Relaxed structures: B5P2AsSb2

In B5P2AsSb2, every B atom was replaced by Al or Ga. Each began in the structure of B5P2AsSb2, and the atoms and the lattice relaxed within its symmetry.

B5P2AsSb2 (Imm2), relaxed in PBEsol (VASP):
{"group": "Imm2", "cell": {"a": 3.423, "b": 3.425, "c": 24.448}, "sites": [["As", "2b", 0, 0.5, 0.3546], ["B", "2a", 0, 0, 0.1924], ["B", "2a", 0, 0, 0.4036], ["B", "2a", 0, 0, 0.606], ["B", "2a", 0, 0, 0.807], ["B", "2a", 0, 0, 0.9909], ["P", "2b", 0, 0.5, 0.1492], ["P", "2b", 0, 0.5, 0.9478], ["Sb", "2b", 0, 0.5, 0.5485], ["Sb", "2b", 0, 0.5, 0.75]]}

B5P2AsSb2 (Imm2), relaxed in r2SCAN+D3(BJ) (VASP):
{"group": "Imm2", "cell": {"a": 3.419, "b": 3.421, "c": 24.433}, "sites": [["As", "2b", 0, 0.5, 0.3545], ["B", "2a", 0, 0, 0.1926], ["B", "2a", 0, 0, 0.4035], ["B", "2a", 0, 0, 0.6059], ["B", "2a", 0, 0, 0.8069], ["B", "2a", 0, 0, 0.991], ["P", "2b", 0, 0.5, 0.1493], ["P", "2b", 0, 0.5, 0.9478], ["Sb", "2b", 0, 0.5, 0.5485], ["Sb", "2b", 0, 0.5, 0.7501]]}

B5P2AsSb2 (Imm2), relaxed in vdW-DF (SIESTA):
{"group": "Imm2", "cell": {"a": 3.51, "b": 3.513, "c": 25.068}, "sites": [["As", "2b", 0, 0.5, 0.3545], ["B", "2a", 0, 0, 0.1928], ["B", "2a", 0, 0, 0.4038], ["B", "2a", 0, 0, 0.6055], ["B", "2a", 0, 0, 0.8062], ["B", "2a", 0, 0, 0.9915], ["P", "2b", 0, 0.5, 0.1492], ["P", "2b", 0, 0.5, 0.948], ["Sb", "2b", 0, 0.5, 0.5486], ["Sb", "2b", 0, 0.5, 0.7498]]}

Al5P2AsSb2 (Imm2), relaxed in r2SCAN (VASP):
{"group": "Imm2", "cell": {"a": 4.096, "b": 4.097, "c": 28.971}, "sites": [["Al", "2a", 0, 0, 0.1941], ["Al", "2a", 0, 0, 0.4027], ["Al", "2a", 0, 0, 0.6045], ["Al", "2a", 0, 0, 0.8067], ["Al", "2a", 0, 0, 0.992], ["As", "2b", 0, 0.5, 0.3548], ["P", "2b", 0, 0.5, 0.1493], ["P", "2b", 0, 0.5, 0.9472], ["Sb", "2b", 0, 0.5, 0.5482], ["Sb", "2b", 0, 0.5, 0.7504]]}

Al5P2AsSb2 (Imm2), relaxed in PBEsol (VASP):
{"group": "Imm2", "cell": {"a": 4.094, "b": 4.095, "c": 28.903}, "sites": [["Al", "2b", 0, 0.5, 0.194], ["Al", "2b", 0, 0.5, 0.4029], ["Al", "2b", 0, 0.5, 0.6045], ["Al", "2b", 0, 0.5, 0.8066], ["Al", "2b", 0, 0.5, 0.992], ["As", "2a", 0, 0, 0.3549], ["P", "2a", 0, 0, 0.1493], ["P", "2a", 0, 0, 0.9473], ["Sb", "2a", 0, 0, 0.5483], ["Sb", "2a", 0, 0, 0.7503]]}

Al5P2AsSb2 (Imm2), relaxed in r2SCAN+D3(BJ) (VASP):
{"group": "Imm2", "cell": {"a": 4.078, "b": 4.079, "c": 28.834}, "sites": [["Al", "2b", 0, 0.5, 0.1941], ["Al", "2b", 0, 0.5, 0.4027], ["Al", "2b", 0, 0.5, 0.6045], ["Al", "2b", 0, 0.5, 0.8067], ["Al", "2b", 0, 0.5, 0.9919], ["As", "2a", 0, 0, 0.3548], ["P", "2a", 0, 0, 0.1493], ["P", "2a", 0, 0, 0.9472], ["Sb", "2a", 0, 0, 0.5482], ["Sb", "2a", 0, 0, 0.7504]]}

Ga5P2AsSb2 (Imm2), relaxed in r2SCAN (VASP):
{"group": "Imm2", "cell": {"a": 4.079, "b": 4.08, "c": 28.85}, "sites": [["As", "2b", 0, 0.5, 0.3543], ["Ga", "2a", 0, 0, 0.1945], ["Ga", "2a", 0, 0, 0.4026], ["Ga", "2a", 0, 0, 0.6042], ["Ga", "2a", 0, 0, 0.8059], ["Ga", "2a", 0, 0, 0.9927], ["P", "2b", 0, 0.5, 0.1493], ["P", "2b", 0, 0.5, 0.9476], ["Sb", "2b", 0, 0.5, 0.5484], ["Sb", "2b", 0, 0.5, 0.7503]]}

Ga5P2AsSb2 (Imm2), relaxed in PBEsol (VASP):
{"group": "Imm2", "cell": {"a": 4.07, "b": 4.07, "c": 28.742}, "sites": [["As", "2b", 0, 0.5, 0.3544], ["Ga", "2a", 0, 0, 0.1943], ["Ga", "2a", 0, 0, 0.4028], ["Ga", "2a", 0, 0, 0.6043], ["Ga", "2a", 0, 0, 0.806], ["Ga", "2a", 0, 0, 0.9927], ["P", "2b", 0, 0.5, 0.1493], ["P", "2b", 0, 0.5, 0.9477], ["Sb", "2b", 0, 0.5, 0.5485], ["Sb", "2b", 0, 0.5, 0.7502]]}

Ga5P2AsSb2 (Imm2), relaxed in r2SCAN+D3(BJ) (VASP):
{"group": "Imm2", "cell": {"a": 4.06, "b": 4.061, "c": 28.703}, "sites": [["As", "2a", 0, 0, 0.3543], ["Ga", "2b", 0, 0.5, 0.1945], ["Ga", "2b", 0, 0.5, 0.4026], ["Ga", "2b", 0, 0.5, 0.6043], ["Ga", "2b", 0, 0.5, 0.806], ["Ga", "2b", 0, 0.5, 0.9926], ["P", "2a", 0, 0, 0.1494], ["P", "2a", 0, 0, 0.9476], ["Sb", "2a", 0, 0, 0.5484], ["Sb", "2a", 0, 0, 0.7503]]}

Ga5P2AsSb2 (Imm2), relaxed in vdW-DF (SIESTA):
{"group": "Imm2", "cell": {"a": 4.227, "b": 4.228, "c": 29.863}, "sites": [["As", "2a", 0, 0, 0.3543], ["Ga", "2b", 0, 0.5, 0.1946], ["Ga", "2b", 0, 0.5, 0.4028], ["Ga", "2b", 0, 0.5, 0.6039], ["Ga", "2b", 0, 0.5, 0.8056], ["Ga", "2b", 0, 0.5, 0.9931], ["P", "2a", 0, 0, 0.1492], ["P", "2a", 0, 0, 0.9479], ["Sb", "2a", 0, 0, 0.5485], ["Sb", "2a", 0, 0, 0.75]]}
